Relaxed structures: CaGe2O5

In CaGe2O5, one O atom in 20 (site 3 of 4) was replaced by C or Si. All runs used one cell of 32 atoms, in which the atoms and the lattice relaxed.

C substituting for O (site 3 of 4) in CaGe2O5 (Pbam), 1 in 20, relaxed in HSE06:
32
Lattice="0 0 5.7412 7.4118 0.0441 0 0.0497 8.3414 0" pbc="T T T"
O 1.117 0.434 0
Ca 4.735 1.429 0
Ca 1.057 2.77 0
O 4.888 3.76 0
O 2.58 4.647 0
Ca 6.405 5.583 0
Ca 2.728 6.984 0
O 6.296 7.916 0
Ge 3.73 4.213 1.412
Ge 7.449 8.351 1.407
O 6.679 1.801 1.525
O 3.005 2.484 1.49
O 4.472 5.933 1.498
O 0.842 6.581 1.508
O 3.711 0.034 1.679
O 7.433 4.22 1.681
C 1.125 0.543 2.871
Ge 2.941 1.276 2.871
Ge 6.602 3.044 2.871
O 4.894 3.642 2.871
O 2.566 4.756 2.871
Ge 0.849 5.363 2.871
Ge 4.54 7.156 2.871
O 6.242 7.72 2.871
O 3.711 0.034 4.062
O 7.433 4.22 4.061
O 6.679 1.801 4.216
O 4.472 5.933 4.243
O 0.842 6.581 4.233
O 3.005 2.484 4.251
Ge 3.73 4.213 4.33
Ge 7.449 8.351 4.334

C substituting for O (site 3 of 4) in CaGe2O5 (Pbam), 1 in 20, relaxed in PBEsol:
32
Lattice="0 0 5.7536 7.3836 0.0472 0 0.0529 8.3701 0" pbc="T T T"
O 1.14 0.442 0
Ca 4.702 1.437 0
Ca 1.043 2.776 0
O 4.893 3.767 0
O 2.549 4.667 0
Ca 6.388 5.614 0
Ca 2.739 7.005 0
O 6.26 7.947 0
Ge 3.715 4.225 1.411
Ge 7.434 8.385 1.41
O 6.646 1.822 1.508
O 2.978 2.487 1.472
O 4.469 5.957 1.48
O 0.866 6.598 1.49
O 3.694 0.035 1.669
O 7.404 4.245 1.67
C 1.111 0.55 2.877
Ge 2.913 1.283 2.877
Ge 6.585 3.058 2.877
O 4.865 3.645 2.877
O 2.564 4.78 2.877
Ge 0.842 5.391 2.877
Ge 4.517 7.174 2.877
O 6.231 7.727 2.877
O 3.694 0.035 4.084
O 7.404 4.245 4.084
O 6.646 1.822 4.246
O 2.978 2.487 4.282
Ge 3.715 4.225 4.343
O 4.469 5.957 4.274
O 0.866 6.598 4.263
Ge 7.434 8.385 4.343

C substituting for O (site 3 of 4) in CaGe2O5 (Pbam), 1 in 20, relaxed in r2SCAN:
32
Lattice="0 0 5.7452 7.3793 0.0464 0 0.0521 8.364 0" pbc="T T T"
O 1.126 0.436 0
Ca 4.703 1.435 0
Ca 1.044 2.775 0
O 4.88 3.77 0
O 2.559 4.661 0
Ca 6.39 5.606 0
Ca 2.733 7.001 0
O 6.263 7.941 0
Ge 3.715 4.225 1.411
Ge 7.425 8.377 1.409
O 6.64 1.811 1.519
O 2.985 2.492 1.485
O 4.462 5.95 1.492
O 0.849 6.595 1.502
O 3.692 0.035 1.675
O 7.402 4.234 1.676
C 1.118 0.548 2.873
Ge 2.921 1.283 2.873
Ge 6.578 3.052 2.873
O 4.871 3.653 2.873
O 2.558 4.772 2.873
Ge 0.843 5.38 2.873
Ge 4.516 7.172 2.873
O 6.218 7.737 2.873
O 3.692 0.035 4.071
O 7.402 4.234 4.069
O 6.64 1.811 4.226
O 0.849 6.595 4.243
O 2.985 2.492 4.261
Ge 3.715 4.225 4.334
O 4.462 5.95 4.253
Ge 7.425 8.377 4.336

C substituting for O (site 3 of 4) in CaGe2O5 (Pbam), 1 in 20, relaxed in r2SCAN+D3(BJ):
32
Lattice="0 0 5.7315 7.3417 0.0473 0 0.0529 8.3479 0" pbc="T T T"
O 1.126 0.437 0
Ca 4.674 1.433 0
Ca 1.033 2.77 0
O 4.862 3.762 0
O 2.54 4.655 0
Ca 6.366 5.598 0
Ca 2.726 6.988 0
O 6.225 7.925 0
Ge 3.697 4.218 1.407
Ge 7.388 8.361 1.405
O 6.6 1.806 1.514
O 2.966 2.489 1.479
O 4.445 5.939 1.487
O 0.849 6.582 1.495
O 3.672 0.036 1.669
O 7.366 4.226 1.67
C 1.112 0.548 2.866
Ge 2.906 1.285 2.866
Ge 6.546 3.045 2.866
O 4.845 3.646 2.866
O 2.548 4.765 2.866
Ge 0.838 5.372 2.866
Ge 4.492 7.157 2.866
O 6.189 7.72 2.866
O 3.672 0.036 4.063
O 7.366 4.226 4.061
O 6.6 1.806 4.218
O 4.445 5.939 4.245
O 0.849 6.582 4.236
O 2.966 2.489 4.253
Ge 3.697 4.218 4.325
Ge 7.388 8.361 4.327

Si substituting for O (site 3 of 4) in CaGe2O5 (Pbam), 1 in 20, relaxed in HSE06:
32
Lattice="0.1071 -0.0162 5.8026 7.4978 0.2557 0.135 0.2939 8.8182 -0.0193" pbc="T T T"
O 2.67 4.831 0.037
Ca 3.024 7.408 0.106
O 1.264 0.408 0.15
O 6.678 8.421 0.171
Ge 3.837 4.453 1.438
O 3.312 2.642 1.496
O 4.44 6.286 1.55
Ge 7.597 8.587 1.749
O 4.132 8.92 1.708
O 1.425 7.124 1.815
O 7.543 2.739 1.859
O 7.496 5.25 1.903
Si 0.431 1.293 2.881
Ge 2.963 1.373 2.875
O 5.078 4.058 2.913
O 2.678 4.86 2.94
Ge 4.689 7.542 2.917
O 6.454 7.666 2.885
Ge 6.846 3.948 3.002
Ge 1.112 5.799 3
O 7.024 2.427 4.148
O 4.036 8.843 4.098
O 3.353 2.629 4.284
O 7.711 4.854 4.291
O 4.535 6.279 4.312
Ge 3.913 4.473 4.403
O 1.29 6.831 4.488
Ge 0.681 8.529 4.626
Ca 4.818 1.516 5.724
Ca 1.411 2.864 5.695
O 5.136 4.068 5.812
Ca 6.464 6.049 5.851

Si substituting for O (site 3 of 4) in CaGe2O5 (Pbam), 1 in 20, relaxed in PBEsol:
32
Lattice="0.0954 -0.0107 5.8101 7.4433 0.2546 0.1214 0.2895 8.8479 -0.0114" pbc="T T T"
O 2.616 4.859 0.035
Ca 3.02 7.441 0.098
O 1.226 0.398 0.167
O 6.578 8.441 0.151
Ge 3.795 4.469 1.437
O 3.254 2.642 1.472
O 4.424 6.309 1.536
Ge 7.575 8.641 1.704
O 4.124 8.955 1.703
O 7.449 2.734 1.832
O 1.461 7.165 1.818
O 7.448 5.26 1.865
Si 0.419 1.304 2.888
Ge 2.934 1.373 2.879
O 5.016 4.042 2.912
O 2.638 4.871 2.945
Ge 4.673 7.565 2.922
O 6.46 7.661 2.9
Ge 6.791 3.97 2.992
Ge 1.078 5.85 3.006
O 4.014 8.877 4.123
O 6.984 2.447 4.168
O 3.296 2.629 4.311
O 7.633 4.889 4.297
O 4.509 6.303 4.331
Ge 3.864 4.489 4.41
O 1.283 6.854 4.527
Ge 0.633 8.551 4.613
Ca 4.774 1.537 5.74
Ca 1.368 2.891 5.707
O 5.104 4.077 5.819
Ca 6.408 6.082 5.849

Si substituting for O (site 3 of 4) in CaGe2O5 (Pbam), 1 in 20, relaxed in r2SCAN:
32
Lattice="0.1029 -0.0225 5.8035 7.461 0.255 0.13 0.2913 8.8337 -0.0289" pbc="T T T"
O 2.642 4.85 0.028
Ca 3.024 7.432 0.095
O 1.264 0.421 0.157
O 6.629 8.434 0.152
Ge 3.812 4.462 1.429
O 3.274 2.647 1.479
O 4.422 6.295 1.539
Ge 7.551 8.598 1.737
O 4.132 8.942 1.696
O 7.468 2.714 1.845
O 1.429 7.138 1.801
O 7.477 5.232 1.867
Si 0.413 1.286 2.89
Ge 2.944 1.378 2.869
O 5.043 4.054 2.901
O 2.658 4.864 2.933
Ge 4.665 7.547 2.913
O 6.438 7.637 2.873
Ge 6.808 3.95 2.986
Ge 1.099 5.815 2.989
O 4.019 8.851 4.099
O 6.979 2.431 4.157
O 3.326 2.628 4.285
O 7.666 4.863 4.276
O 4.519 6.282 4.311
Ge 3.887 4.475 4.397
O 1.288 6.84 4.488
Ge 0.677 8.543 4.621
Ca 4.811 1.526 5.724
Ca 1.381 2.875 5.7
O 5.117 4.066 5.807
Ca 6.44 6.06 5.838

Si substituting for O (site 3 of 4) in CaGe2O5 (Pbam), 1 in 20, relaxed in r2SCAN+D3(BJ):
32
Lattice="0.0959 -0.0232 5.7857 7.4087 0.2511 0.1216 0.2853 8.8172 -0.0302" pbc="T T T"
O 2.611 4.845 0.024
Ca 3.015 7.425 0.087
O 6.567 8.414 0.137
O 1.249 0.417 0.162
Ge 3.776 4.454 1.422
O 3.235 2.642 1.468
O 4.391 6.282 1.531
Ge 7.508 8.581 1.709
O 4.112 8.931 1.688
O 7.38 2.69 1.824
O 7.431 5.204 1.84
O 1.429 7.123 1.787
Si 0.399 1.279 2.882
Ge 2.918 1.375 2.858
O 4.995 4.043 2.887
O 2.629 4.853 2.922
Ge 4.634 7.531 2.902
O 6.407 7.602 2.859
Ge 6.753 3.936 2.966
Ge 1.079 5.809 2.975
O 6.921 2.423 4.143
O 3.989 8.834 4.086
O 3.292 2.62 4.271
O 7.601 4.853 4.254
O 4.486 6.266 4.296
Ge 3.848 4.466 4.381
O 1.277 6.829 4.474
Ge 0.658 8.523 4.598
Ca 4.784 1.532 5.708
Ca 1.351 2.877 5.686
O 5.078 4.054 5.788
Ca 6.391 6.047 5.813
